Crystal record: W2Ti2S7Se (Pm)

W2Ti2S7Se was built from W2Mo2S7Se (Pm; itself made from WS2 by substitution) by replacing Mo by Ti.

How was it computed?
The geometry is from PBE+D3(BJ) (420 eV cutoff) under symmetry constraints. Single-point runs followed with r2SCAN+rVV10.

Computing times, on virtual CPUs of a shared Intel Xeon (Granite Rapids) server
Method | k-points | One run
PBE+D3(BJ) | 6×10×3 | 2.1 min on 2 CPUs
r2SCAN+rVV10 | 6×10×3 | 9 min on 2 CPUs
HSEsol | 3×6×2 | 6.2 min on 2 CPUs
One run is the wall time to compute the 12-atom cell from scratch, at fixed geometry with those k-points, plus any analysis of its bands, orbitals and charges, which differs between methods.

The density of states is a broadened average over interpolated bands, and can be 20% or more from the value at the Fermi level itself. The formation energy's elemental references include the S8 molecule.

Where are the atoms?
Monoclinic, Pm (No. 6), with a = 5.655 Å, b = 3.216 Å, c = 11.984 Å, β = 90.0°
S 1b (0.167, 1/2, 0.8818), 1a (0.332, 0, 0.1218), 1b (0.167, 1/2, 0.6227), 1b (0.831, 1/2, 0.3755), 1a (0.670, 0, 0.8784), 1b (0.833, 1/2, 0.1146), 1a (0.670, 0, 0.6257)
Se 1a (0.330, 0, 0.3855)
Ti 1a (0.323, 0, 0.7522), 1a (0.681, 0, 0.2446)
W 1b (0.154, 1/2, 0.2451), 1b (0.842, 1/2, 0.7522)

What does the calculation predict?
Property | PBE+D3(BJ) | r2SCAN+rVV10
Formation energy (eV/atom) | −1.022 | n/a
Volume per atom (Å³) | 18.16 | n/a
Density of states within 0.4 eV of E_F (states/eV per atom) | 0.51 | 0.44

It has no band gap in PBE+D3(BJ), and the states at the Fermi level are mainly W d, Ti d and S p.